Relaxed structures: CaLaPd2As2

Biaxial strain was applied to CaLaPd2As2 in the (0001) plane. Positive strain is tensile. The atoms and the rest of the lattice relaxed, so that the only stress is the imposed one.

CaLaPd2As2 (P-3m1), -0.75% biaxial strain in the (0001) plane, relaxed in r2SCAN (VASP):
{"group": "P-3m1", "cell": {"a": 4.28, "c": 8.21}, "sites": [["As", "2d", "1/3", "2/3", 0.7483], ["Ca", "1a", 0, 0, 0], ["La", "1b", 0, 0, 0.5], ["Pd", "2d", "1/3", "2/3", 0.241]]}

CaLaPd2As2 (P-3m1), -0.75% biaxial strain in the (0001) plane, relaxed in PBEsol (VASP):
{"group": "P-3m1", "cell": {"a": 4.247, "c": 8.094}, "sites": [["As", "2d", "1/3", "2/3", 0.7465], ["Ca", "1a", 0, 0, 0], ["La", "1b", 0, 0, 0.5], ["Pd", "2d", "1/3", "2/3", 0.2396]]}

CaLaPd2As2 (P-3m1), -1.5% biaxial strain in the (0001) plane, relaxed in r2SCAN (VASP):
{"group": "P-3m1", "cell": {"a": 4.248, "c": 8.256}, "sites": [["As", "2d", "1/3", "2/3", 0.7483], ["Ca", "1a", 0, 0, 0], ["La", "1b", 0, 0, 0.5], ["Pd", "2d", "1/3", "2/3", 0.2408]]}

CaLaPd2As2 (P-3m1), -1.5% biaxial strain in the (0001) plane, relaxed in PBEsol (VASP):
{"group": "P-3m1", "cell": {"a": 4.214, "c": 8.145}, "sites": [["As", "2d", "1/3", "2/3", 0.7464], ["Ca", "1a", 0, 0, 0], ["La", "1b", 0, 0, 0.5], ["Pd", "2d", "1/3", "2/3", 0.2395]]}

CaLaPd2As2 (P-3m1), -2.25% biaxial strain in the (0001) plane, relaxed in r2SCAN (VASP):
{"group": "P-3m1", "cell": {"a": 4.216, "c": 8.303}, "sites": [["As", "2d", "1/3", "2/3", 0.7483], ["Ca", "1a", 0, 0, 0], ["La", "1b", 0, 0, 0.5], ["Pd", "2d", "1/3", "2/3", 0.2406]]}

CaLaPd2As2 (P-3m1), -2.25% biaxial strain in the (0001) plane, relaxed in PBEsol (VASP):
{"group": "P-3m1", "cell": {"a": 4.182, "c": 8.197}, "sites": [["As", "2d", "1/3", "2/3", 0.7463], ["Ca", "1a", 0, 0, 0], ["La", "1b", 0, 0, 0.5], ["Pd", "2d", "1/3", "2/3", 0.2392]]}

CaLaPd2As2 (P-3m1), -2.25% biaxial strain in the (0001) plane, other dimensions held, relaxed in r2SCAN (VASP):
{"group": "P-3m1", "cell": {"a": 4.216, "c": 8.165}, "sites": [["As", "2d", "1/3", "2/3", 0.749], ["Ca", "1a", 0, 0, 0], ["La", "1b", 0, 0, 0.5], ["Pd", "2d", "1/3", "2/3", 0.2388]]}

CaLaPd2As2 (P-3m1), -2.25% biaxial strain in the (0001) plane, other dimensions held, relaxed in PBEsol (VASP):
{"group": "P-3m1", "cell": {"a": 4.182, "c": 8.041}, "sites": [["As", "2d", "1/3", "2/3", 0.7473], ["Ca", "1a", 0, 0, 0], ["La", "1b", 0, 0, 0.5], ["Pd", "2d", "1/3", "2/3", 0.2372]]}
